Relaxed structures: SrCa2Cu9

In SrCa2Cu9, one Cu atom in 27 (site 2 of 3) was replaced by Fe or Ag. All runs used one cell of 36 atoms, in which the atoms and the lattice relaxed.

SrCa2Cu9 (C2/m), relaxed in PBEsol:
{"group": "C2/m", "cell": {"a": 8.974, "b": 5.178, "c": 8.753, "beta": 110.07}, "sites": [["Ca", "4i", 0.1424, 0, 0.4276], ["Cu", "2d", 0, 0.5, 0.5], ["Cu", "4i", 0.0799, 0.5, 0.2448], ["Cu", "4i", 0.1681, 0.5, 0.0044], ["Cu", "8j", 0.1677, 0.2529, 0.7551], ["Sr", "2a", 0, 0, 0]]}

SrCa2Cu9 (C2/m), relaxed in HSE06:
{"group": "C2/m", "cell": {"a": 9.241, "b": 5.331, "c": 8.962, "beta": 110.01}, "sites": [["Ca", "4i", 0.1425, 0, 0.4276], ["Cu", "2d", 0, 0.5, 0.5], ["Cu", "4i", 0.079, 0.5, 0.2444], ["Cu", "4i", 0.1689, 0.5, 0.0055], ["Cu", "8j", 0.1673, 0.2538, 0.7554], ["Sr", "2a", 0, 0, 0]]}

Fe substituting for Cu (site 2 of 3) in SrCa2Cu9 (C2/m), 1 in 27, spin-polarized, relaxed in r2SCAN:
36
Lattice="-2.6251 1.5156 8.262 7.861 -4.5385 -0.006 -0.0018 9.074 0.003" pbc="T T T"
Sr 7.824 -4.517 -0.006
Cu 5.194 -2.999 0.037
Sr 5.277 0.021 0.003
Cu 2.618 1.457 0.042
Sr 2.618 4.493 0.006
Cu 0.045 6.079 0.045
Cu 3.924 -2.266 2.016
Cu 6.569 -2.259 2.015
Cu 2.62 -0.015 2.016
Cu 1.29 2.283 2.018
Cu 3.941 2.281 2.017
Cu 6.528 2.277 2.015
Cu -0.006 4.52 2.02
Cu 5.239 4.515 2.018
Cu 1.321 6.812 2.019
Ca 0.004 -0.002 3.533
Ca 5.232 -0.001 3.541
Ca 2.615 4.544 3.544
Cu 2.622 -1.514 4.113
Cu -0.004 3.031 4.125
Cu 5.232 3.023 4.122
Ca 5.253 -3.033 4.728
Ca 2.608 1.512 4.732
Ca -0.008 6.06 4.735
Cu 1.335 -0.771 6.236
Cu 3.91 -0.772 6.235
Cu -0.001 1.546 6.24
Cu 5.229 1.536 6.24
Cu -1.293 3.777 6.244
Cu 1.283 3.777 6.243
Cu 3.942 3.767 6.241
Cu 2.622 6.074 6.238
Cu -1.342 8.302 6.243
Fe -0.001 0.001 8.212
Cu 5.235 0.002 8.212
Cu 2.614 4.539 8.215

Fe substituting for Cu (site 2 of 3) in SrCa2Cu9 (C2/m), 1 in 27, spin-polarized, relaxed in PBEsol:
36
Lattice="-2.5946 1.498 8.2205 7.7691 -4.4855 -0.0062 -0.002 8.9676 0.0031" pbc="T T T"
Sr 7.754 -4.477 -0.004
Cu 5.142 -2.969 0.026
Sr 5.196 0.009 0.001
Cu 2.587 1.451 0.032
Sr 2.588 4.463 0.004
Cu 0.035 6.001 0.035
Cu 3.874 -2.237 1.998
Cu 6.486 -2.241 2.009
Cu 2.587 -0.017 2
Cu 6.459 2.244 2.01
Cu 1.284 2.252 2.013
Cu 3.888 2.251 2.01
Cu -0.008 4.475 2.013
Cu 5.182 4.472 2.012
Cu 1.306 6.735 2.004
Ca 0.005 -0.003 3.512
Ca 5.169 -0.003 3.507
Ca 2.586 4.493 3.51
Cu 2.59 -1.495 4.101
Cu -0.004 2.995 4.104
Cu 5.171 2.988 4.101
Ca 5.191 -2.997 4.716
Ca 2.578 1.498 4.719
Ca -0.01 5.986 4.722
Cu 1.302 -0.752 6.211
Cu 3.87 -0.759 6.199
Cu -0.002 1.511 6.218
Cu 5.168 1.512 6.203
Cu -1.285 3.735 6.207
Cu 1.273 3.736 6.206
Cu 3.89 3.727 6.204
Cu 2.59 5.996 6.202
Cu -1.312 8.214 6.221
Fe 0 0 8.177
Cu 5.174 0.001 8.18
Cu 2.584 4.486 8.183

Ag substituting for Cu (site 2 of 3) in SrCa2Cu9 (C2/m), 1 in 27, relaxed in r2SCAN:
36
Lattice="-2.6316 1.5193 8.3091 7.8796 -4.5493 -0.0063 -0.0018 9.0954 0.0032" pbc="T T T"
Sr 7.844 -4.529 -0.005
Cu 5.245 -3.028 0.043
Sr 5.287 0.019 0.001
Cu 2.627 1.506 0.047
Sr 2.626 4.507 0.004
Cu 0.007 6.067 0.05
Cu 6.583 -2.253 2.02
Cu 1.289 2.285 2.024
Cu 3.959 2.282 2.028
Cu 6.543 2.288 2.021
Cu 0.001 4.525 2.031
Cu 5.241 4.52 2.023
Cu 3.958 -2.285 2.098
Cu 2.626 0.018 2.098
Cu 1.296 6.812 2.101
Ca -0.01 0.006 3.556
Ca 5.257 0.005 3.566
Ca 2.622 4.541 3.569
Cu -0.003 3.045 4.136
Cu 5.239 3.026 4.133
Cu 2.636 -1.522 4.15
Ca 5.249 -3.031 4.746
Ca 2.628 1.519 4.75
Ca -0.004 6.06 4.753
Cu 1.376 -0.794 6.205
Cu -0.002 1.599 6.202
Cu -1.388 8.298 6.205
Cu 3.925 -0.768 6.281
Cu 5.247 1.535 6.278
Cu -1.302 3.788 6.284
Cu 1.292 3.784 6.282
Cu 3.946 3.78 6.281
Cu 2.626 6.08 6.285
Ag -0.006 0.003 8.259
Cu 5.248 0.005 8.26
Cu 2.618 4.548 8.263

Ag substituting for Cu (site 2 of 3) in SrCa2Cu9 (C2/m), 1 in 27, relaxed in PBEsol:
36
Lattice="-2.6048 1.5039 8.2711 7.7976 -4.5019 -0.0071 -0.002 9.0004 0.0035" pbc="T T T"
Sr 7.76 -4.48 -0.007
Cu 5.184 -2.993 0.033
Sr 5.235 0.02 0.001
Cu 2.599 1.484 0.036
Sr 2.598 4.457 0.004
Cu 0.012 6.008 0.04
Cu 6.509 -2.234 2.013
Cu 1.282 2.259 2.018
Cu 3.911 2.256 2.021
Cu 6.48 2.259 2.015
Cu 0 4.485 2.024
Cu 5.187 4.48 2.016
Cu 3.918 -2.262 2.092
Cu 2.598 0.02 2.093
Cu 1.28 6.74 2.096
Ca -0.01 0.006 3.526
Ca 5.201 0.005 3.54
Ca 2.594 4.494 3.544
Cu 2.607 -1.505 4.136
Cu -0.004 3.012 4.118
Cu 5.185 2.996 4.115
Ca 5.194 -2.999 4.732
Ca 2.6 1.503 4.737
Ca -0.004 5.997 4.74
Cu 1.343 -0.775 6.175
Cu 3.887 -0.756 6.249
Cu 5.194 1.515 6.245
Cu -0.003 1.561 6.171
Cu 1.283 3.745 6.248
Cu 3.903 3.744 6.247
Cu -1.355 8.222 6.174
Cu -1.293 3.749 6.251
Cu 2.597 6.012 6.252
Ag -0.007 0.004 8.235
Cu 5.193 0.005 8.229
Cu 2.591 4.5 8.233

Ag substituting for Cu (site 2 of 3) in SrCa2Cu9 (C2/m), 1 in 27, relaxed in HSE06:
36
Lattice="-2.67 1.5415 8.4579 8.0284 -4.6352 0.0079 -0.0022 9.2665 -0.0039" pbc="T T T"
Sr 7.991 -4.614 0.008
Sr 5.388 0.02 0.009
Cu 2.679 1.525 0.049
Sr 2.675 4.59 0.005
Cu 0.016 6.184 0.045
Cu 5.34 -3.083 0.053
Cu 4.032 -2.328 2.139
Cu 6.71 -2.3 2.07
Cu 2.68 0.013 2.137
Cu 1.316 2.327 2.063
Cu 4.035 2.323 2.072
Cu 6.669 2.328 2.067
Cu 0.004 4.61 2.068
Cu 5.345 4.605 2.066
Cu 1.326 6.939 2.133
Ca -0.002 0.001 3.612
Ca 5.359 0.001 3.63
Ca 2.677 4.625 3.627
Cu 2.69 -1.553 4.233
Cu 0.002 3.098 4.212
Cu 5.344 3.081 4.216
Ca 2.681 1.543 4.848
Ca 0.002 6.173 4.844
Ca 5.356 -3.092 4.85
Cu 1.407 -0.812 6.327
Cu 0.004 1.618 6.32
Cu -1.402 8.454 6.316
Cu 4.008 -0.786 6.4
Cu 5.353 1.559 6.398
Cu 4.029 3.846 6.397
Cu -1.318 3.854 6.393
Cu 1.325 3.851 6.394
Cu 2.683 6.189 6.396
Ag 0.004 -0.002 8.411
Cu 5.355 0 8.42
Cu 2.676 4.629 8.416
